Triclinic Cr3SnAs7 from first principles

The starting structure is that of Ag3SnP7 (P21/m), with Ag replaced by Cr, and P replaced by As.

VASP relaxed the atoms and the lattice in PBE, with PBE PAW potentials (Cr_pv, As, Sn_d), a 520 eV cutoff, Gaussian smearing of 0.1 eV and 4×3×4 k-points along the computed cell's own vectors. The spins are collinear and spin–orbit coupling is left out, so no moment has an orbital part. An atom's moment is the part within a sphere round it, so the atoms' moments needn't add up to the cell's. In a test, such moments on V to Ni lay typically 0.2 to 0.4 μB from measured ordered moments. In a test, a search of spin orders like the one below ended with antiparallel spins for three in four known antiferromagnets, and with parallel ones for seven in eight ferromagnets.

Computing times, on virtual CPUs of a shared Intel Xeon server
Method | k-points | Work | Runs | Total CPU time
PBE (VASP) | 4×3×4 | 1 cell of 22 atoms, relaxed | 18 | 35 h
A total includes any relaxation, mostly from another method's geometry, and further runs for band edges, spin states, other properties or references, whose cells and meshes can differ.

A machine-learned potential finds that the relaxed structure, once disturbed, distorts and gains about 5 meV per atom or more. The PBE formation energy is against the pure elements, each relaxed by the same method, and has no fitted corrections. In a test on known compounds, such values lay typically 0.05 eV per atom from measured enthalpies, and over 0.18 in one case of ten.

The crystal is triclinic (P-1). Its 22-atom cell in fractional coordinates:
a, b, c = 6.691, 11.197, 6.817 Å; α, β, γ = 90.59°, 109.67°, 88.68°
Cr 0.9392 0.7255 0.6995
Cr 0.0608 0.2745 0.3005
Cr 0.3192 0.8585 0.6991
Cr 0.7066 0.3522 0.2993
Cr 0.6808 0.1415 0.3009
Cr 0.2934 0.6478 0.7007
As 0.8047 0.9424 0.1767
As 0.1792 0.4492 0.8134
As 0.1953 0.0576 0.8233
As 0.8208 0.5508 0.1866
As 0.7108 0.8857 0.7946
As 0.3137 0.4045 0.2008
As 0.2892 0.1143 0.2054
As 0.6863 0.5955 0.7992
As 0.1992 0.9199 0.3273
As 0.795 0.4035 0.671
As 0.8008 0.0801 0.6727
As 0.205 0.5965 0.329
As 0.7179 0.7474 0.3219
As 0.2821 0.2526 0.6781
Sn 0.2951 0.7577 0.0737
Sn 0.7049 0.2423 0.9263

Spin moments in μB, in the same order of atoms:
PBE: 3.19 −3.18 3.01 2.74 −3.00 −2.76 0.08 0.03 −0.08 −0.03 −0.09 0.00 0.09 0.00 −0.06 −0.04 0.06 0.04 −0.05 0.05 0.01 −0.01

Net spin moment of the 22-atom cell: PBE gives 0.00 μB
Formation energy: PBE gives 0.185 eV/atom
Volume: PBE gives 21.85 Å³ per atom

In PBE the state given has antiparallel spins that cancel, and no gap or one of under 0.1 eV. Its spins started with sizes of 3 μB on Cr. The crystal was first relaxed from a start with parallel spins, and two other patterns of signs were then tried at that geometry. The lower lay 36 meV per atom of Cr below the first state, so it was relaxed in its turn and is the one given. The first had antiparallel spins that don't cancel, with a net moment of 3.66 μB for this cell. An order that wasn't tried may lie lower. The relaxation kept the symmetry of the atoms and their starting spins. Any distortions of under 0.02 Å were then averaged out. The crystal started in the space group P21/m and ended in P-1. That change may belong to this one state at 0 K, and need not be seen in a sample.

As the formation energy is positive, the crystal is unstable against its elements in this method.